Relaxed structures: Au2Br3Cl

Hydrostatic pressure was applied to Au2Br3Cl. The atoms and the lattice relaxed at each pressure.

Au2Br3Cl (Pm), relaxed in r2SCAN+D3(BJ) (our DFT code):
{"group": "Pm", "cell": {"a": 6.834, "b": 3.701, "c": 7.333, "beta": 115.01}, "sites": [["Au", "1a", 0.9944, 0, 0.0007], ["Au", "1b", 0.5146, 0.5, 0.5002], ["Br", "1a", 0.2669, 0, 0.5215], ["Br", "1a", 0.7623, 0, 0.4794], ["Br", "1b", 0.2455, 0.5, 0.9851], ["Cl", "1b", 0.7628, 0.5, 0.0132]]}

Au2Br3Cl (Pm), relaxed in BEEF-vdW (VASP):
{"group": "Pm", "cell": {"a": 7.081, "b": 3.793, "c": 8.066, "beta": 111.08}, "sites": [["Au", "1a", 0.9976, 0, 0.0016], ["Au", "1b", 0.5114, 0.5, 0.4992], ["Br", "1a", 0.2658, 0, 0.5153], ["Br", "1a", 0.7569, 0, 0.4831], ["Br", "1b", 0.2446, 0.5, 0.9892], ["Cl", "1b", 0.7702, 0.5, 0.0119]]}

Au2Br3Cl (Pm), relaxed in r2SCAN+rVV10 (our DFT code):
{"group": "Pm", "cell": {"a": 6.83, "b": 3.698, "c": 7.326, "beta": 116.83}, "sites": [["Au", "1a", 0.9929, 0, 0.001], ["Au", "1b", 0.5163, 0.5, 0.5002], ["Br", "1a", 0.2711, 0, 0.5256], ["Br", "1a", 0.7609, 0, 0.4748], ["Br", "1b", 0.2416, 0.5, 0.981], ["Cl", "1b", 0.7636, 0.5, 0.0177]]}

Au2Br3Cl (Pm), relaxed in LDA (SIESTA) (doubtful: it relaxed to a cell whose proportions differ from the given one's by over 8%):
{"group": "Pm", "cell": {"a": 6.647, "b": 3.707, "c": 6.767, "beta": 114.74}, "sites": [["Au", "1a", 0.9955, 0, 0.0004], ["Au", "1b", 0.5123, 0.5, 0.5004], ["Br", "1a", 0.2525, 0, 0.5167], ["Br", "1a", 0.7724, 0, 0.4853], ["Br", "1b", 0.2612, 0.5, 0.9906], ["Cl", "1b", 0.7525, 0.5, 0.0069]]}

Au2Br3Cl (Pm), at 2 GPa, relaxed in r2SCAN+D3(BJ) (our DFT code):
{"group": "Pm", "cell": {"a": 6.688, "b": 3.676, "c": 6.97, "beta": 117.19}, "sites": [["Au", "1a", 0.9899, 0, 0.9983], ["Au", "1b", 0.0177, 0.5, 0.4997], ["Br", "1a", 0.2973, 0, 0.5408], ["Br", "1a", 0.7376, 0, 0.4602], ["Br", "1b", 0.2696, 0.5, 0.033], ["Cl", "1b", 0.7339, 0.5, 0.9677]]}

Au2Br3Cl (Pm), at 2 GPa, relaxed in rVV10 (our DFT code):
{"group": "Pm", "cell": {"a": 6.703, "b": 3.759, "c": 6.96, "beta": 116.3}, "sites": [["Au", "1a", 0.9934, 0, 0.0018], ["Au", "1b", 0.5157, 0.5, 0.4996], ["Br", "1a", 0.2643, 0, 0.5321], ["Br", "1a", 0.7669, 0, 0.4682], ["Br", "1b", 0.2506, 0.5, 0.9755], ["Cl", "1b", 0.7555, 0.5, 0.0231]]}

Au2Br3Cl (Pm), at 2 GPa, relaxed in BEEF-vdW (VASP):
{"group": "Pm", "cell": {"a": 6.827, "b": 3.755, "c": 7.349, "beta": 116.08}, "sites": [["Au", "1a", 0.9953, 0, 0.0012], ["Au", "1b", 0.5138, 0.5, 0.4999], ["Br", "1a", 0.2633, 0, 0.5232], ["Br", "1a", 0.7641, 0, 0.4769], ["Br", "1b", 0.2498, 0.5, 0.9832], ["Cl", "1b", 0.7602, 0.5, 0.0159]]}

Au2Br3Cl (Pm), at 2 GPa, relaxed in HSE06+D3(BJ) (our DFT code):
{"group": "Pm", "cell": {"a": 6.538, "b": 3.658, "c": 6.898, "beta": 115.45}, "sites": [["Au", "1a", 0.993, 0, 0.0018], ["Au", "1b", 0.5158, 0.5, 0.499], ["Br", "1a", 0.261, 0, 0.5251], ["Br", "1a", 0.7711, 0, 0.4754], ["Br", "1b", 0.2529, 0.5, 0.9808], ["Cl", "1b", 0.7526, 0.5, 0.018]]}

Au2Br3Cl (Pm), at 4 GPa, relaxed in r2SCAN+D3(BJ) (our DFT code):
{"group": "Pm", "cell": {"a": 6.287, "b": 3.757, "c": 6.606, "beta": 117.77}, "sites": [["Au", "1a", 0.0028, 0, 0.9979], ["Au", "1b", 0.5088, 0.5, 0.0097], ["Br", "1a", 0.3615, 0, 0.7146], ["Br", "1a", 0.6548, 0, 0.3024], ["Br", "1b", 0.1504, 0.5, 0.2942], ["Cl", "1b", 0.868, 0.5, 0.7275]]}

Au2Br3Cl (Pm), at 4 GPa, relaxed in rVV10 (our DFT code):
{"group": "Pm", "cell": {"a": 6.325, "b": 3.833, "c": 6.615, "beta": 117.37}, "sites": [["Au", "1a", 0.9944, 0, 0.9966], ["Au", "1b", 0.5019, 0.5, 0.0111], ["Br", "1a", 0.3524, 0, 0.7116], ["Br", "1a", 0.6498, 0, 0.308], ["Br", "1b", 0.1444, 0.5, 0.2976], ["Cl", "1b", 0.8569, 0.5, 0.7214]]}

Au2Br3Cl (Pm), at 4 GPa, relaxed in BEEF-vdW (VASP):
{"group": "Pm", "cell": {"a": 6.519, "b": 3.819, "c": 6.746, "beta": 117.52}, "sites": [["Au", "1a", 0.9952, 0, 0.9983], ["Au", "1b", 0.5012, 0.5, 0.0095], ["Br", "1a", 0.3546, 0, 0.7159], ["Br", "1a", 0.6459, 0, 0.3002], ["Br", "1b", 0.142, 0.5, 0.2929], ["Cl", "1b", 0.861, 0.5, 0.7293]]}

Au2Br3Cl (Pm), at 4 GPa, relaxed in HSE06+D3(BJ) (our DFT code):
{"group": "Pm", "cell": {"a": 6.209, "b": 3.761, "c": 6.435, "beta": 117.67}, "sites": [["Au", "1a", 0.0037, 0, 0.9998], ["Au", "1b", 0.5079, 0.5, 0.0075], ["Br", "1a", 0.359, 0, 0.7096], ["Br", "1a", 0.6548, 0, 0.3021], ["Br", "1b", 0.1546, 0.5, 0.3015], ["Cl", "1b", 0.8663, 0.5, 0.7257]]}

Au2Br3Cl (Pm), at 8 GPa, relaxed in r2SCAN+D3(BJ) (our DFT code):
{"group": "Pm", "cell": {"a": 5.997, "b": 3.744, "c": 6.438, "beta": 117.75}, "sites": [["Au", "1a", 0.0026, 0, 0.9974], ["Au", "1b", 0.5089, 0.5, 0.0101], ["Br", "1a", 0.3586, 0, 0.7098], ["Br", "1a", 0.658, 0, 0.3081], ["Br", "1b", 0.1539, 0.5, 0.2999], ["Cl", "1b", 0.8643, 0.5, 0.7209]]}

Au2Br3Cl (Pm), at 8 GPa, relaxed in rVV10 (our DFT code):
{"group": "Pm", "cell": {"a": 6.036, "b": 3.813, "c": 6.49, "beta": 117.71}, "sites": [["Au", "1a", 0.9941, 0, 0.996], ["Au", "1b", 0.5019, 0.5, 0.0116], ["Br", "1a", 0.3499, 0, 0.7075], ["Br", "1a", 0.6525, 0, 0.313], ["Br", "1b", 0.1473, 0.5, 0.3026], ["Cl", "1b", 0.854, 0.5, 0.7156]]}

Au2Br3Cl (Pm), at 8 GPa, relaxed in r2SCAN+rVV10 (our DFT code):
{"group": "Pm", "cell": {"a": 5.973, "b": 3.744, "c": 6.435, "beta": 117.65}, "sites": [["Au", "1a", 0.0026, 0, 0.9973], ["Au", "1b", 0.5089, 0.5, 0.0102], ["Br", "1a", 0.3585, 0, 0.7098], ["Br", "1a", 0.6581, 0, 0.3083], ["Br", "1b", 0.1539, 0.5, 0.2998], ["Cl", "1b", 0.8644, 0.5, 0.7208]]}

Au2Br3Cl (Pm), at 8 GPa, relaxed in LDA (SIESTA):
{"group": "Pm", "cell": {"a": 5.707, "b": 3.764, "c": 6.256, "beta": 117.12}, "sites": [["Au", "1a", 0.001, 0, 0.9941], ["Au", "1b", 0.5101, 0.5, 0.0123], ["Br", "1a", 0.3559, 0, 0.7043], ["Br", "1a", 0.663, 0, 0.3182], ["Br", "1b", 0.1569, 0.5, 0.306], ["Cl", "1b", 0.8595, 0.5, 0.7113]]}
